Computed properties of W3Te2S4 (P1)

W3Te2S4 was modelled from WS2 (R3m) by replacing 33.3% of the S by Te in an ordered pattern.

We optimised the atoms and lattice with plane-wave r2SCAN+rVV10 in our DFT code. We then ran the hybrid HSE06 (our DFT code) on the result. For comparison we relaxed it with rVV10 (our DFT code).

Computing times, on virtual CPUs of a shared AMD EPYC server
Method | k-points | One run
r2SCAN+rVV10 (our DFT code) | 6×6×4 | 2.7 min on 1 CPU
rVV10 (our DFT code) | 6×6×4 | 98 s on 1 CPU
LAK (VASP) | 6×6×4 | not given
DD-r2SCANH (VASP) | 3×3×2 | not given
HSE06 (our DFT code) | 4×4×3 | 1.9 min on 2 CPUs
RPA@r2SCAN (VASP) | n/a | not given
One run is the wall time to compute the 9-atom cell from scratch, at fixed geometry with those k-points, plus any analysis of its bands, orbitals and charges, which differs between methods. One run of DD-r2SCANH (VASP) leaves out the run for its permittivity. Semilocal runs correct the energies, forces and stresses of HSE06 (our DFT code) for a coarse k-mesh, and a single run's time leaves them out. The RPA's time for a cell covers about twenty starts of its program, on the primitive cell and several k-meshes, which count as one run.

The relaxed crystal lies within 0.1 Å of the higher symmetry C2. In a test of crystals so near a higher symmetry, about one in twenty had stopped over 1 meV per atom short of its minimum. Spin-orbit coupling is left out of the properties listed below, though the crystal holds Te and W. The formation energy's elemental references include the S8 molecule. The HSE06 k-mesh is coarse, which can put its gap about 0.05 eV off.

The crystal is triclinic (P1). Its primitive cell in extended XYZ format, in Å:
9
Lattice="-0.001 5.6422 -0.3922 4.913 -2.8221 0.1699 -1.6026 -0.4911 -6.7744" pbc="T T T"
S 0.037 0.554 -5.405
S 3.326 0.555 -5.344
S -0.017 3.655 -1.812
S 3.274 -1.978 -1.359
Te 1.681 3.403 -5.119
Te 1.628 0.801 -2.036
W -0.001 5.606 -0.403
W 3.306 0.02 -0.027
W 1.606 2.841 -0.226

At 0 K, r2SCAN+rVV10 finds no imaginary vibration at the zone centre. Its r2SCAN+rVV10 energy of mixing from WS2 and WTe2 in the R3m structure is +14 meV/atom. The RPA's numerical error is about 5 meV per atom in a crystal with a clear gap and 15 in one without, or at times three times that, so it doesn't resolve smaller differences. Between two structures, the frozen 4f shell of W can add up to 5 meV per atom for each 1% by which their volumes differ. In RPA@r2SCAN (VASP), at the r2SCAN+rVV10 geometry, this crystal's formation energy from the elements is −0.677 eV/atom, and its energy of mixing from WS2 and WTe2 in the R3m structure is 23.5 meV/atom.

Property | r2SCAN+rVV10 | HSE06 | rVV10
Band gap (eV) | 1.03 | 1.43 | 0.81
Formation energy (eV/atom) | −0.674 | n/a | −0.579
Volume per atom (Å³) | 21.00 | n/a | 21.54
Bulk modulus (GPa) | n/a | n/a | 49
Harmonic-mean electron mass (m_e) | 0.693 | 0.651 | 0.708
Harmonic-mean hole mass (m_e) | 0.93 | 0.85 | 0.95

In r2SCAN+rVV10 the gap is indirect; the valence edge is mainly W d and S p; the conduction edge is mainly W d and Te p.